Relaxed structures: InNiSb

In InNiSb, every Ni atom was replaced by Co, Cu or Au. Each began in the structure of InNiSb, and the atoms and the lattice relaxed within its symmetry.

InNiSb (F-43m), relaxed in PBEsol (Quantum ESPRESSO):
{"group": "F-43m", "cell": {"a": 6.185}, "sites": [["In", "4c", 0.25, 0.25, 0.25], ["Ni", "4a", 0, 0, 0], ["Sb", "4d", 0.25, 0.25, 0.75]]}

InNiSb (F-43m), relaxed in WC (GPAW):
{"group": "F-43m", "cell": {"a": 6.19}, "sites": [["In", "4c", 0.25, 0.25, 0.25], ["Ni", "4a", 0, 0, 0], ["Sb", "4d", 0.25, 0.25, 0.75]]}

InNiSb (F-43m), relaxed in MS2 (GPAW):
{"group": "F-43m", "cell": {"a": 6.162}, "sites": [["In", "4c", 0.25, 0.25, 0.25], ["Ni", "4a", 0, 0, 0], ["Sb", "4d", 0.25, 0.25, 0.75]]}

InNiSb (F-43m), relaxed in OFR2 (VASP):
{"group": "F-43m", "cell": {"a": 6.189}, "sites": [["In", "4c", 0.25, 0.25, 0.25], ["Ni", "4a", 0, 0, 0], ["Sb", "4d", 0.25, 0.25, 0.75]]}

InNiSb (F-43m), relaxed in HSE06 (VASP):
{"group": "F-43m", "cell": {"a": 6.195}, "sites": [["In", "4c", 0.25, 0.25, 0.25], ["Ni", "4a", 0, 0, 0], ["Sb", "4d", 0.25, 0.25, 0.75]]}

InNiSb (F-43m), relaxed in HSE12s (VASP):
{"group": "F-43m", "cell": {"a": 6.18}, "sites": [["In", "4c", 0.25, 0.25, 0.25], ["Ni", "4a", 0, 0, 0], ["Sb", "4d", 0.25, 0.25, 0.75]]}

InNiSb (F-43m), relaxed in LDA (SIESTA):
{"group": "F-43m", "cell": {"a": 6.156}, "sites": [["In", "4c", 0.25, 0.25, 0.25], ["Ni", "4a", 0, 0, 0], ["Sb", "4d", 0.25, 0.25, 0.75]]}

InCoSb (F-43m), relaxed in PBEsol (Quantum ESPRESSO):
{"group": "F-43m", "cell": {"a": 6.109}, "sites": [["Co", "4a", 0, 0, 0], ["In", "4c", 0.25, 0.25, 0.25], ["Sb", "4d", 0.25, 0.25, 0.75]]}

InCoSb (F-43m), relaxed in WC (GPAW):
{"group": "F-43m", "cell": {"a": 6.12}, "sites": [["Co", "4a", 0, 0, 0], ["In", "4c", 0.25, 0.25, 0.25], ["Sb", "4d", 0.25, 0.25, 0.75]]}

InCoSb (F-43m), relaxed in OFR2 (VASP):
{"group": "F-43m", "cell": {"a": 6.118}, "sites": [["Co", "4a", 0, 0, 0], ["In", "4c", 0.25, 0.25, 0.25], ["Sb", "4d", 0.25, 0.25, 0.75]]}

InCuSb (F-43m), relaxed in PBEsol (Quantum ESPRESSO):
{"group": "F-43m", "cell": {"a": 6.372}, "sites": [["Cu", "4a", 0, 0, 0], ["In", "4c", 0.25, 0.25, 0.25], ["Sb", "4d", 0.25, 0.25, 0.75]]}

InCuSb (F-43m), relaxed in WC (GPAW):
{"group": "F-43m", "cell": {"a": 6.385}, "sites": [["Cu", "4a", 0, 0, 0], ["In", "4c", 0.25, 0.25, 0.25], ["Sb", "4d", 0.25, 0.25, 0.75]]}

InCuSb (F-43m), relaxed in OFR2 (VASP):
{"group": "F-43m", "cell": {"a": 6.385}, "sites": [["Cu", "4a", 0, 0, 0], ["In", "4c", 0.25, 0.25, 0.25], ["Sb", "4d", 0.25, 0.25, 0.75]]}

InAuSb (F-43m), relaxed in PBEsol (Quantum ESPRESSO):
{"group": "F-43m", "cell": {"a": 6.661}, "sites": [["Au", "4a", 0, 0, 0], ["In", "4c", 0.25, 0.25, 0.25], ["Sb", "4d", 0.25, 0.25, 0.75]]}

InAuSb (F-43m), relaxed in WC (GPAW):
{"group": "F-43m", "cell": {"a": 6.676}, "sites": [["Au", "4a", 0, 0, 0], ["In", "4c", 0.25, 0.25, 0.25], ["Sb", "4d", 0.25, 0.25, 0.75]]}

InAuSb (F-43m), relaxed in MS2 (GPAW):
{"group": "F-43m", "cell": {"a": 6.649}, "sites": [["Au", "4a", 0, 0, 0], ["In", "4c", 0.25, 0.25, 0.25], ["Sb", "4d", 0.25, 0.25, 0.75]]}

InAuSb (F-43m), relaxed in OFR2 (VASP):
{"group": "F-43m", "cell": {"a": 6.67}, "sites": [["Au", "4a", 0, 0, 0], ["In", "4c", 0.25, 0.25, 0.25], ["Sb", "4d", 0.25, 0.25, 0.75]]}

InAuSb (F-43m), relaxed in HSE06 (VASP):
{"group": "F-43m", "cell": {"a": 6.711}, "sites": [["Au", "4a", 0, 0, 0], ["In", "4c", 0.25, 0.25, 0.25], ["Sb", "4d", 0.25, 0.25, 0.75]]}

InAuSb (F-43m), relaxed in HSE12s (VASP):
{"group": "F-43m", "cell": {"a": 6.704}, "sites": [["Au", "4a", 0, 0, 0], ["In", "4c", 0.25, 0.25, 0.25], ["Sb", "4d", 0.25, 0.25, 0.75]]}

InAuSb (F-43m), relaxed in LDA (SIESTA):
{"group": "F-43m", "cell": {"a": 6.651}, "sites": [["Au", "4a", 0, 0, 0], ["In", "4c", 0.25, 0.25, 0.25], ["Sb", "4d", 0.25, 0.25, 0.75]]}

InAuSb (F-43m), held on the lattice of InNiSb, relaxed in r2SCAN (VASP):
{"group": "F-43m", "cell": {"a": 6.224}, "sites": [["Au", "4a", 0, 0, 0], ["In", "4c", 0.25, 0.25, 0.25], ["Sb", "4d", 0.25, 0.25, 0.75]]}

InAuSb (F-43m), held on the lattice of InNiSb, relaxed in PBEsol (Quantum ESPRESSO):
{"group": "F-43m", "cell": {"a": 6.185}, "sites": [["Au", "4a", 0, 0, 0], ["In", "4c", 0.25, 0.25, 0.25], ["Sb", "4d", 0.25, 0.25, 0.75]]}

InAuSb (F-43m), held on the lattice of InNiSb, relaxed in WC (GPAW):
{"group": "F-43m", "cell": {"a": 6.19}, "sites": [["Au", "4a", 0, 0, 0], ["In", "4c", 0.25, 0.25, 0.25], ["Sb", "4d", 0.25, 0.25, 0.75]]}

InAuSb (F-43m), held on the lattice of InNiSb, relaxed in OFR2 (VASP):
{"group": "F-43m", "cell": {"a": 6.189}, "sites": [["Au", "4a", 0, 0, 0], ["In", "4c", 0.25, 0.25, 0.25], ["Sb", "4d", 0.25, 0.25, 0.75]]}
